Triclinic MgGaAlSeSTe2 from first principles

This crystal was built from MgGaAlSe2Te2 (P1) by replacing 50% of the Se by S in an ordered pattern.

Our DFT code relaxed the cell in r2SCAN, with our DFT code's soft PAW datasets, plane waves to 500 eV, Gaussian smearing of 0.02 eV. That geometry also served for the hybrid HSE06 (our DFT code). A copy was also relaxed with PBEsol (our DFT code).

Computing times, on virtual CPUs of a shared AMD EPYC server
Method | k-points | One run
r2SCAN (our DFT code) | 5×5×5 | 2.3 min on 1 CPU
PBEsol (our DFT code) | 5×5×5 | 68 s on 1 CPU
MS2 (GPAW) | 5×5×5 | not given
DSH (VASP) | 3×3×3 | not given
HSE06 (our DFT code) | 3×3×3 | 64 s on 1 CPU
One run is the wall time to compute the 7-atom cell from scratch, at fixed geometry with those k-points, plus any analysis of its bands, orbitals and charges, which differs between methods. One run of DSH (VASP) leaves out the run for its permittivity.

Spin-orbit coupling is left out of the properties listed below, though the crystal holds Te. The formation energy's elemental references include the S8 molecule.

Property | r2SCAN | HSE06 | PBEsol
Band gap (eV) | 2.25 | 2.64 | 1.76
Formation energy (eV/atom) | −0.882 | n/a | −0.700
Volume per atom (Å³) | 28.29 | n/a | 27.47
Mean static permittivity | 8.8 | n/a | 10.1
Bulk modulus (GPa) | n/a | n/a | 32

In r2SCAN the gap is indirect; the valence edge is mainly Te p.

At 0 K, r2SCAN finds no imaginary vibration at the zone centre.

{"space_group": "P1 (No. 1)", "abc_angstrom": [5.921, 5.995, 6.85], "angles": [113.41, 114.55, 91.01], "sites": [["Mg", "1a", 0.0084, 0.0073, 0.0028], ["Al", "1a", 0.7171, 0.2319, 0.4962], ["Ga", "1a", 0.4967, 0.4611, 0.0092], ["S", "1a", 0.395, 0.3462, 0.2541], ["Se", "1a", 0.6022, 0.114, 0.7455], ["Te", "1a", 0.1285, 0.585, 0.723], ["Te", "1a", 0.8791, 0.8486, 0.2843]]}